Magnetic moments of DyY3Fe4Si4 (P4mm)

The starting structure is that of LaY3Mn4Si4 (P4mm), with La replaced by Dy, and Mn replaced by Fe.

Method
VASP relaxed the atoms and the lattice in PBE, with PBE PAW potentials (Si, Fe_pv, Y_sv, Dy_3), a 520 eV cutoff, Gaussian smearing of 0.1 eV and 7×7×2 k-points along the computed cell's own vectors. The spins are collinear and spin–orbit coupling is left out, so no moment has an orbital part. An atom's moment is the part within a sphere round it, so the atoms' moments needn't add up to the cell's.

Computing times, on virtual CPUs of a shared server
Method | k-points | Work | Runs | Total CPU time
PBE (VASP) | 7×7×2 | 1 cell of 12 atoms, relaxed | 6 | 4.3 h
A total includes any relaxation, mostly from another method's geometry, and further runs for band edges, spin states, other properties or references, whose cells and meshes can differ.

The 4f electrons of Dy are frozen in the core, as in Dy³⁺, so no computed moment includes theirs. By Hund's rules the free ion has 10 μB, from spin and orbit together, and a crystal's field can lower that. The PBE formation energy is against the pure elements, each relaxed by the same method, and has no fitted corrections. In a test on known compounds, such values lay typically 0.05 eV per atom from measured enthalpies, and over 0.18 in one case of ten. It doesn't show whether the crystal is stable against other compounds.

Results
Property | Method and value
Net spin moment of the 12-atom cell, without the 4f electrons of Dy | PBE gives 0.03 μB
Formation energy | PBE gives −0.645 eV/atom
Volume | PBE gives 17.68 Å³ per atom

In PBE the state given has no atom with a moment of 0.1 μB or more, and no gap or one of under 0.1 eV. Its spins started with sizes of 3 μB on Fe. The crystal was first relaxed from a start with parallel spins, and two other patterns of signs were then tried at that geometry. Both ended with much the same moments as the first. An order that wasn't tried may lie lower. The relaxation kept the symmetry of the atoms and their starting spins. Any distortions of under 0.02 Å were then averaged out.

Structure
The crystal is tetragonal (P4mm). Its 12-atom cell in POSCAR format:
DyY3Fe4Si4
1.0
4.0346 0 0
0 4.0346 0
0 0 13.0335
Si Fe Y Dy
4 4 3 1
Direct
0.5 0.5 0.4106
0.5 0.5 0.9108
0 0 0.0897
0 0 0.589
0.5 0 0.0006
0.5 0 0.4998
0 0.5 0.0006
0 0.5 0.4998
0.5 0.5 0.6576
0 0 0.3419
0 0 0.8426
0.5 0.5 0.1571

Spin moments in μB, without the 4f electrons of Dy, in the same order of atoms:
PBE: 0.00 0.00 0.00 0.00 0.01 0.01 0.01 0.01 0.00 0.00 0.00 0.00